Rb4HFBr2 (P2/m)

This crystal was derived from Rb4HClBr2 (P2/m) by replacing Cl by F.

The DFT code relaxed the cell in r2SCAN, with the DFT code's soft PAW datasets, plane waves to 500 eV, Gaussian smearing of 0.02 eV. A copy was also relaxed with the hybrid HSE06 and PBEsol.

Computing times, on virtual CPUs of a shared AMD EPYC server
Method | k-points | One run
r2SCAN | 4×6×4 | 55 s on 1 CPU
PBEsol | 4×6×4 | 26 s on 1 CPU
HSE06 | 2×4×2 | 54 s on 1 CPU
One run is the wall time to compute the 8-atom cell from scratch, at fixed geometry with those k-points, plus any analysis of its bands, orbitals and charges, which differs between methods. Semilocal runs correct the energies, forces and stresses of HSE06 for a coarse k-mesh, and a single run's time leaves them out.

The formation energy's elemental references include the Br2 molecule. The HSE06 k-mesh is coarse, which can put its gap about 0.05 eV off.

Property | r2SCAN | HSE06 | PBEsol
Band gap (eV) | 4.17 | 4.71 | 3.64
Formation energy (eV/atom) | −1.782 | −1.650 | −1.603
Volume per atom (Å³) | 32.26 | 33.08 | 31.31
Mean static permittivity | 6.4 | n/a | 7.3
Bulk modulus (GPa) | n/a | 14 | 15
Harmonic-mean electron mass (m_e) | 0.967 | n/a | n/a
Mean electronic permittivity | 2.43 | n/a | 2.63
Shear modulus (GPa) | n/a | 7 | 8
Debye temperature from elasticity (K) | n/a | 153 | 159
Highest TO phonon at Γ (cm⁻¹) | 558 | 536 | 542

In r2SCAN the gap is indirect; the valence edge is mainly H s; the conduction edge is mainly Rb s.

At 0 K, r2SCAN finds no imaginary vibration at the zone centre.

data_Rb4HFBr2
_symmetry_space_group_name_H-M 'P2/m'
_symmetry_Int_Tables_number 10
_cell_length_a 7.742
_cell_length_b 4.477
_cell_length_c 7.878
_cell_angle_alpha 90
_cell_angle_beta 109.09
_cell_angle_gamma 90
loop_
_atom_site_label
_atom_site_fract_x
_atom_site_fract_y
_atom_site_fract_z
H1 0 0 0
F1 0.5 0.5 0
Br1 0 0.5 0.5
Br2 0.5 0 0.5
Rb1 0.7284 0 0.2057
Rb2 0.2447 0.5 0.2081